Relaxed structures: Pd2AuSn4

In Pd2AuSn4, a fraction x of the Pd atoms was replaced by Ag. Every composition used one cell of 14 atoms with 4 of these sites, and the atoms and the lattice relaxed.

Pd2AuSn4 (C2/m), relaxed in r2SCAN:
{"group": "C2/m", "cell": {"a": 7.57, "b": 4.364, "c": 9.651, "beta": 105.24}, "sites": [["Au", "2a", 0, 0, 0], ["Pd", "4i", 0.0978, 0, 0.2978], ["Sn", "4i", 0.1162, 0.5, 0.8452], ["Sn", "4i", 0.2001, 0, 0.5982]]}

Pd2AuSn4 (C2/m), relaxed in PBEsol:
{"group": "C2/m", "cell": {"a": 7.533, "b": 4.34, "c": 9.576, "beta": 105.3}, "sites": [["Au", "2a", 0, 0, 0], ["Pd", "4i", 0.0977, 0, 0.2971], ["Sn", "4i", 0.1165, 0.5, 0.8461], ["Sn", "4i", 0.2001, 0, 0.5988]]}

AgPd3Au2Sn8 (Pm), relaxed in PBEsol:
{"group": "Pm", "cell": {"a": 7.598, "b": 4.361, "c": 9.645, "beta": 105.39}, "sites": [["Ag", "1b", 0.5962, 0.5, 0.2952], ["Au", "1a", 0.9955, 0, 0.9974], ["Au", "1b", 0.5011, 0.5, 0.0004], ["Pd", "1a", 0.0993, 0, 0.2973], ["Pd", "1a", 0.904, 0, 0.7025], ["Pd", "1b", 0.402, 0.5, 0.7033], ["Sn", "1a", 0.2027, 0, 0.602], ["Sn", "1a", 0.3697, 0, 0.1415], ["Sn", "1a", 0.6157, 0, 0.8475], ["Sn", "1a", 0.81, 0, 0.4073], ["Sn", "1b", 0.1178, 0.5, 0.8468], ["Sn", "1b", 0.2951, 0.5, 0.4047], ["Sn", "1b", 0.7014, 0.5, 0.606], ["Sn", "1b", 0.8895, 0.5, 0.1478]]}

AgPdAuSn4 (P2/m), relaxed in PBEsol:
{"group": "P2/m", "cell": {"a": 7.662, "b": 4.399, "c": 9.672, "beta": 105.14}, "sites": [["Ag", "2n", 0.4032, 0.5, 0.7059], ["Au", "1a", 0, 0, 0], ["Au", "1e", 0.5, 0.5, 0], ["Pd", "2m", 0.0982, 0, 0.2972], ["Sn", "2m", 0.193, 0, 0.5955], ["Sn", "2m", 0.3715, 0, 0.1406], ["Sn", "2n", 0.1099, 0.5, 0.8526], ["Sn", "2n", 0.2928, 0.5, 0.3977]]}

Ag3PdAu2Sn8 (Pm), relaxed in PBEsol:
{"group": "Pm", "cell": {"a": 7.729, "b": 4.426, "c": 9.733, "beta": 105.1}, "sites": [["Ag", "1a", 0.0969, 0, 0.2943], ["Ag", "1b", 0.4021, 0.5, 0.7065], ["Ag", "1b", 0.599, 0.5, 0.293], ["Au", "1a", 0.0033, 0, 0.0002], ["Au", "1b", 0.4992, 0.5, 0.9979], ["Pd", "1a", 0.8989, 0, 0.7042], ["Sn", "1a", 0.1911, 0, 0.6019], ["Sn", "1a", 0.3776, 0, 0.1323], ["Sn", "1a", 0.6308, 0, 0.8613], ["Sn", "1a", 0.8019, 0, 0.4093], ["Sn", "1b", 0.1104, 0.5, 0.8551], ["Sn", "1b", 0.3041, 0.5, 0.4053], ["Sn", "1b", 0.7074, 0.5, 0.6058], ["Sn", "1b", 0.8772, 0.5, 0.1329]]}

Ag2AuSn4 (C2/m), relaxed in r2SCAN:
{"group": "C2/m", "cell": {"a": 7.782, "b": 4.472, "c": 10.056, "beta": 104.76}, "sites": [["Ag", "4i", 0.0972, 0, 0.2895], ["Au", "2a", 0, 0, 0], ["Sn", "4i", 0.1262, 0.5, 0.8752], ["Sn", "4i", 0.195, 0, 0.5881]]}
